Relaxed structures: Mn2HfWO8

Films of Mn2HfWO8 with (010) faces were cut to different thicknesses. Each has the bulk's composition, and bare surfaces. Indices refer to the conventional cell of the ordered crystal (Cmmm). The in-plane lattice was held at the bulk's, and all atoms relaxed.

Mn2HfWO8 (Cmmm), spin-polarized, not the ground state, relaxed in r2SCAN+rVV10:
{"group": "Cmmm", "cell": {"a": 6.489, "b": 6.964, "c": 5.998}, "sites": [["Hf", "2b", 0, 0.5, 0], ["Mn", "4k", 0, 0, 0.2492], ["O", "4g", 0.1849, 0, 0], ["O", "4h", 0.1969, 0, 0.5], ["O", "8n", 0, 0.3138, 0.2685], ["W", "2c", 0, 0.5, 0.5]]}

The (010) surface of Mn2HfWO8 (Cmmm), 3.5 Å film, spin-polarized, not the ground state, relaxed in HSE06:
12
Lattice="5.9904 0 0 0 6.4958 0 0 0 15.6117" pbc="T T F"
O 1.625 0 6.541
O 4.365 0 6.541
Hf 0 0 7.806
W 2.995 0 7.806
O 0 2.086 7.806
O 2.995 2.053 7.806
Mn 1.492 3.248 7.806
Mn 4.498 3.248 7.806
O 0 4.409 7.806
O 2.995 4.443 7.806
O 1.625 0 9.071
O 4.365 0 9.071

The (010) surface of Mn2HfWO8 (Cmmm), 3.5 Å film, spin-polarized, not the ground state, relaxed in PBEsol:
12
Lattice="5.97 0 0 0 6.4877 0 0 0 15.6117" pbc="T T F"
O 1.609 0 6.528
O 4.361 0 6.528
Hf 0 0 7.806
W 2.985 0 7.806
O 0 2.084 7.806
O 2.985 2.051 7.806
Mn 1.488 3.244 7.806
Mn 4.482 3.244 7.806
O 0 4.403 7.806
O 2.985 4.437 7.806
O 1.609 0 9.083
O 4.361 0 9.083

The (010) surface of Mn2HfWO8 (Cmmm), 3.5 Å film, spin-polarized, not the ground state, relaxed in r2SCAN:
12
Lattice="6.0027 0 0 0 6.505 0 0 0 15.6117" pbc="T T F"
O 1.623 0 6.534
O 4.38 0 6.534
Hf 0 0 7.806
W 3.001 0 7.806
O 0 2.086 7.806
O 3.001 2.053 7.806
Mn 1.496 3.253 7.806
Mn 4.507 3.253 7.806
O 0 4.419 7.806
O 3.001 4.452 7.806
O 1.623 0 9.077
O 4.38 0 9.077

The (010) surface of Mn2HfWO8 (Cmmm), 3.5 Å film, spin-polarized, not the ground state, relaxed in r2SCAN+rVV10:
12
Lattice="5.9976 0 0 0 6.4887 0 0 0 15.6117" pbc="T T F"
O 1.621 0 6.534
O 4.377 0 6.534
Hf 0 0 7.806
W 2.999 0 7.806
O 2.999 2.048 7.806
O 0 2.08 7.806
Mn 1.494 3.244 7.806
Mn 4.503 3.244 7.806
O 0 4.408 7.806
O 2.999 4.441 7.806
O 1.621 0 9.077
O 4.377 0 9.077

The (010) surface of Mn2HfWO8 (Cmmm), 7.0 Å film, spin-polarized, not the ground state, relaxed in HSE06:
24
Lattice="5.9904 0 0 0 6.4958 0 0 0 19.1017" pbc="T T F"
O 1.592 0 6.498
O 4.398 0 6.498
W 2.995 0 7.629
O 2.995 1.999 7.707
O 2.995 4.497 7.707
Hf 0 0 7.831
O 0 2.064 7.806
O 0 4.432 7.806
Mn 1.497 3.248 7.944
Mn 4.494 3.248 7.944
O 1.638 0 9.063
O 4.352 0 9.063
O 1.638 3.248 10.039
O 4.352 3.248 10.039
Mn 1.497 0 11.157
Mn 4.494 0 11.157
O 0 1.184 11.296
Hf 0 3.248 11.271
O 0 5.312 11.296
O 2.995 1.249 11.394
O 2.995 5.247 11.394
W 2.995 3.248 11.473
O 1.592 3.248 12.603
O 4.398 3.248 12.603

The (010) surface of Mn2HfWO8 (Cmmm), 7.0 Å film, spin-polarized, not the ground state, relaxed in PBEsol:
24
Lattice="5.97 0 0 0 6.4877 0 0 0 19.1017" pbc="T T F"
O 1.576 0 6.5
O 4.394 0 6.5
W 2.985 0 7.653
O 2.985 2.001 7.724
O 2.985 4.486 7.724
Hf 0 0 7.822
O 0 2.061 7.812
O 0 4.426 7.812
Mn 1.493 3.244 7.961
Mn 4.477 3.244 7.961
O 1.624 0 9.088
O 4.346 0 9.088
O 1.624 3.244 10.013
O 4.346 3.244 10.013
Mn 1.493 0 11.141
Mn 4.477 0 11.141
O 0 1.182 11.29
Hf 0 3.244 11.28
O 0 5.305 11.29
O 2.985 1.243 11.378
W 2.985 3.244 11.449
O 2.985 5.245 11.378
O 1.576 3.244 12.602
O 4.394 3.244 12.602

The (010) surface of Mn2HfWO8 (Cmmm), 7.0 Å film, spin-polarized, not the ground state, relaxed in r2SCAN:
24
Lattice="6.0027 0 0 0 6.505 0 0 0 19.1017" pbc="T T F"
O 1.587 0 6.503
O 4.415 0 6.503
W 3.001 0 7.636
O 3.001 2.001 7.714
O 3.001 4.504 7.714
Hf 0 0 7.839
O 0 2.063 7.811
O 0 4.442 7.811
Mn 1.5 3.253 7.95
Mn 4.502 3.253 7.95
O 1.637 0 9.08
O 4.366 0 9.08
O 1.637 3.253 10.022
O 4.366 3.253 10.022
Mn 1.5 0 11.151
Mn 4.502 0 11.151
O 0 1.19 11.291
Hf 0 3.253 11.263
O 0 5.315 11.291
O 3.001 1.252 11.387
O 3.001 5.253 11.387
W 3.001 3.253 11.465
O 1.587 3.253 12.599
O 4.415 3.253 12.599

The (010) surface of Mn2HfWO8 (Cmmm), 7.0 Å film, spin-polarized, not the ground state, relaxed in r2SCAN+rVV10:
24
Lattice="5.9976 0 0 0 6.4887 0 0 0 19.1017" pbc="T T F"
O 1.584 0 6.509
O 4.414 0 6.509
W 2.999 0 7.641
O 2.999 1.996 7.72
O 2.999 4.493 7.72
Hf 0 0 7.849
O 0 2.057 7.821
O 0 4.432 7.821
Mn 1.5 3.244 7.955
Mn 4.498 3.244 7.955
O 1.637 0 9.086
O 4.36 0 9.086
O 1.637 3.244 10.016
O 4.36 3.244 10.016
Mn 1.5 0 11.147
Mn 4.498 0 11.147
O 0 1.187 11.28
Hf 0 3.244 11.253
O 0 5.301 11.28
O 2.999 1.248 11.382
O 2.999 5.24 11.382
W 2.999 3.244 11.461
O 1.584 3.244 12.592
O 4.414 3.244 12.592

The (010) surface of Mn2HfWO8 (Cmmm), 10.5 Å film, spin-polarized, not the ground state, relaxed in HSE06:
36
Lattice="5.9904 0 0 0 6.4958 0 0 0 22.5917" pbc="T T F"
O 1.592 0 6.512
O 4.398 0 6.512
W 2.995 0 7.648
O 2.995 2.013 7.683
O 0 2.067 7.747
O 0 4.429 7.747
O 2.995 4.483 7.683
Hf 0 0 7.862
Mn 1.493 3.248 7.852
Mn 4.498 3.248 7.852
O 1.643 0 9.07
O 4.347 0 9.07
O 1.614 3.248 10.004
O 4.377 3.248 10.004
Mn 1.497 0 11.296
Mn 4.493 0 11.296
O 0 1.201 11.296
O 2.995 1.299 11.296
Hf 0 3.248 11.296
W 2.995 3.248 11.296
O 2.995 5.197 11.296
O 0 5.294 11.296
O 1.614 3.248 12.587
O 4.377 3.248 12.587
O 1.643 0 13.522
O 4.347 0 13.522
Hf 0 0 14.73
Mn 1.493 3.248 14.74
Mn 4.498 3.248 14.74
O 0 2.067 14.844
O 0 4.429 14.844
W 2.995 0 14.944
O 2.995 2.013 14.909
O 2.995 4.483 14.909
O 1.592 0 16.079
O 4.398 0 16.079

The (010) surface of Mn2HfWO8 (Cmmm), 10.5 Å film, spin-polarized, not the ground state, relaxed in PBEsol:
36
Lattice="5.97 0 0 0 6.4877 0 0 0 22.5917" pbc="T T F"
O 1.577 0 6.542
O 4.393 0 6.542
W 2.985 0 7.702
O 2.985 2.014 7.723
O 2.985 4.474 7.723
O 0 2.065 7.773
O 0 4.423 7.773
Hf 0 0 7.878
Mn 1.489 3.244 7.896
Mn 4.481 3.244 7.896
O 1.627 0 9.125
O 4.343 0 9.125
O 1.595 3.244 9.986
O 4.375 3.244 9.986
Mn 1.495 0 11.296
Mn 4.475 0 11.296
O 0 1.201 11.296
O 2.985 1.292 11.296
Hf 0 3.244 11.296
W 2.985 3.244 11.296
O 2.985 5.196 11.296
O 0 5.287 11.296
O 1.595 3.244 12.606
O 4.375 3.244 12.606
O 1.627 0 13.467
O 4.343 0 13.467
Hf 0 0 14.713
Mn 1.489 3.244 14.696
Mn 4.481 3.244 14.696
O 0 2.065 14.818
O 0 4.423 14.818
W 2.985 0 14.889
O 2.985 2.014 14.869
O 2.985 4.474 14.869
O 1.577 0 16.05
O 4.393 0 16.05

The (010) surface of Mn2HfWO8 (Cmmm), 10.5 Å film, spin-polarized, not the ground state, relaxed in r2SCAN:
36
Lattice="6.0027 0 0 0 6.505 0 0 0 22.5917" pbc="T T F"
O 1.587 0 6.535
O 4.415 0 6.535
W 3.001 0 7.673
O 3.001 2.014 7.707
O 3.001 4.491 7.707
O 0 2.066 7.769
O 0 4.439 7.769
Hf 0 0 7.89
Mn 1.496 3.253 7.878
Mn 4.507 3.253 7.878
O 1.642 0 9.106
O 4.361 0 9.106
O 1.609 3.253 9.995
O 4.394 3.253 9.995
Mn 1.502 0 11.296
Mn 4.501 0 11.296
O 0 1.208 11.296
O 3.001 1.303 11.296
Hf 0 3.253 11.296
W 3.001 3.253 11.296
O 3.001 5.202 11.296
O 0 5.297 11.296
O 1.609 3.253 12.597
O 4.394 3.253 12.597
O 1.642 0 13.486
O 4.361 0 13.486
Hf 0 0 14.701
Mn 1.496 3.253 14.714
Mn 4.507 3.253 14.714
O 0 2.066 14.823
O 0 4.439 14.823
W 3.001 0 14.919
O 3.001 2.014 14.885
O 3.001 4.491 14.885
O 1.587 0 16.056
O 4.415 0 16.056

The (010) surface of Mn2HfWO8 (Cmmm), 10.5 Å film, spin-polarized, not the ground state, relaxed in r2SCAN+rVV10:
36
Lattice="5.9976 0 0 0 6.4887 0 0 0 22.5917" pbc="T T F"
O 1.584 0 6.555
O 4.414 0 6.555
W 2.999 0 7.691
O 2.999 2.009 7.727
O 2.999 4.48 7.727
O 0 2.06 7.788
O 0 4.429 7.788
Hf 0 0 7.913
Mn 1.495 3.244 7.894
Mn 4.503 3.244 7.894
O 1.641 0 9.126
O 4.356 0 9.126
O 1.607 3.244 9.995
O 4.391 3.244 9.995
Mn 1.501 0 11.296
Mn 4.496 0 11.296
O 0 1.206 11.296
O 2.999 1.3 11.296
Hf 0 3.244 11.296
W 2.999 3.244 11.296
O 2.999 5.188 11.296
O 0 5.283 11.296
O 1.607 3.244 12.596
O 4.391 3.244 12.596
O 1.641 0 13.466
O 4.356 0 13.466
Hf 0 0 14.678
Mn 1.495 3.244 14.698
Mn 4.503 3.244 14.698
O 0 2.06 14.804
O 0 4.429 14.804
W 2.999 0 14.901
O 2.999 2.009 14.865
O 2.999 4.48 14.865
O 1.584 0 16.036
O 4.414 0 16.036
